Cr6GaGe (Pm-3)

The starting structure is a calculated one from the Open Quantum Materials Database.

r2SCAN: meta-GGA DFT (VASP), gave the structure
MACE-MPA-0: machine-learned potential, relaxed for itself

Computing times, on virtual CPUs of a shared AMD EPYC server
Method | k-points | One run
r2SCAN (VASP) | 8×8×8 | not given
r2SCAN (GPAW) | 8×8×8 | 94 s on 8 CPUs
r2SCAN-L (VASP) | 8×8×8 | not given
SCAN (VASP) | 8×8×8 | not given
MACE-MPA-0 | n/a | under 1 s on 1 CPU
One run is the wall time to compute the 8-atom cell from scratch, at fixed geometry with those k-points, plus any analysis of its bands, orbitals and charges, which differs between methods.

The properties listed below are for a state with no moment on Cr. The density of states is a broadened average over interpolated bands, and can be 20% or more from the value at the Fermi level itself.

data_Cr6GaGe
_symmetry_space_group_name_H-M 'Pm-3'
_symmetry_Int_Tables_number 200
_cell_length_a 4.541
_cell_length_b 4.541
_cell_length_c 4.541
_cell_angle_alpha 90
_cell_angle_beta 90
_cell_angle_gamma 90
loop_
_atom_site_label
_atom_site_fract_x
_atom_site_fract_y
_atom_site_fract_z
Cr1 0 0.5 0.2505
Ga1 0 0 0
Ge1 0.5 0.5 0.5

Property | Method and value
Formation energy (eV/atom) | r2SCAN gives 0.112, MACE-MPA-0 gives −0.088
Volume per atom (Å³) | r2SCAN gives 11.71, MACE-MPA-0 gives 12.10
Bulk modulus (GPa) | MACE-MPA-0 gives 208
Density of states at E_F (states/eV per atom) | r2SCAN gives 0.74

It has no band gap in r2SCAN, and the states at the Fermi level are mainly Cr d.

At 0 K, MACE-MPA-0 finds no imaginary vibration in a supercell of 64 atoms. In r2SCAN it is unstable against its elements.